Tetragonal MnNi3Zn4 from first principles

This crystal was built from MnNi3Al4 (P4/mmm; itself made from NiAl by substitution) by replacing Al by Zn.

Method
PBEsol: plane-wave DFT (VASP), gave the structure
MACE-MPA-0: machine-learned potential, relaxed for itself
r2SCAN: meta-GGA DFT (VASP), at the PBEsol geometry

Computing times, on virtual CPUs of a shared server
Method | k-points | One run
PBEsol (VASP) | 14×14×3 | 2.3 min on 8 CPUs
r2SCAN (VASP) | 14×14×3 | 7.7 min on 12 CPUs
MACE-MPA-0 | n/a | under 1 s on 1 CPU
One run is the wall time to compute the 8-atom cell from scratch, at fixed geometry with those k-points, plus any analysis of its bands, orbitals and charges, which differs between methods.

The density of states is a broadened average over interpolated bands, and can be 20% or more from the value at the Fermi level itself. The formation energy's elemental references include antiferromagnetic fcc Mn. The spins were started parallel, and another order may lie lower.

Structure
data_MnNi3Zn4
_symmetry_space_group_name_H-M 'P4/mmm'
_symmetry_Int_Tables_number 123
_cell_length_a 2.688
_cell_length_b 2.688
_cell_length_c 13.109
_cell_angle_alpha 90
_cell_angle_beta 90
_cell_angle_gamma 90
loop_
_atom_site_label
_atom_site_fract_x
_atom_site_fract_y
_atom_site_fract_z
Zn1 0.5 0.5 0.3784
Zn2 0.5 0.5 0.1353
Mn1 0 0 0
Ni1 0 0 0.2572
Ni2 0 0 0.5

Properties
Property | Method and value
Formation energy (eV/atom) | PBEsol gives −0.175, MACE-MPA-0 gives −0.177
Spin moment per atom (μB) | PBEsol gives 0.35, r2SCAN gives 0.40
Volume per atom (Å³) | PBEsol gives 11.84, MACE-MPA-0 gives 12.44
Bulk modulus (GPa) | MACE-MPA-0 gives 131
Density of states within 0.4 eV of E_F (states/eV per atom) | PBEsol gives 0.49, r2SCAN gives 0.44

It has no band gap in PBEsol, and the states at the Fermi level are mainly Ni d and Mn d.

Stability
At 0 K, MACE-MPA-0 finds no imaginary vibration at the zone centre.